Relaxed structures: B2NP

In B2NP, every P atom was replaced by As or Sb. Each began in the structure of B2NP, and the atoms and the lattice relaxed within its symmetry.

B2NAs (P3m1), unstable to distortion according to a learned potential, relaxed in PBEsol (VASP):
{"group": "P3m1", "cell": {"a": 2.988, "c": 5.008}, "sites": [["As", "1b", "1/3", "2/3", 0.8736], ["B", "1a", 0, 0, 0.05], ["B", "1b", "1/3", "2/3", 0.4614], ["N", "1a", 0, 0, 0.3651]]}

B2NSb (P3m1), unstable to distortion according to a learned potential, relaxed in PBEsol (VASP):
{"group": "P3m1", "cell": {"a": 3.18, "c": 5.405}, "sites": [["B", "1a", 0, 0, 0.0769], ["B", "1b", "1/3", "2/3", 0.4448], ["N", "1a", 0, 0, 0.3612], ["Sb", "1b", "1/3", "2/3", 0.8672]]}

B2NAs (P3m1), held on the lattice of B2NP, relaxed in PBEsol (VASP):
{"group": "P3m1", "cell": {"a": 2.876, "c": 4.853}, "sites": [["As", "1b", "1/3", "2/3", 0.8686], ["B", "1a", 0, 0, 0.0534], ["B", "1b", "1/3", "2/3", 0.4594], ["N", "1a", 0, 0, 0.3686]]}
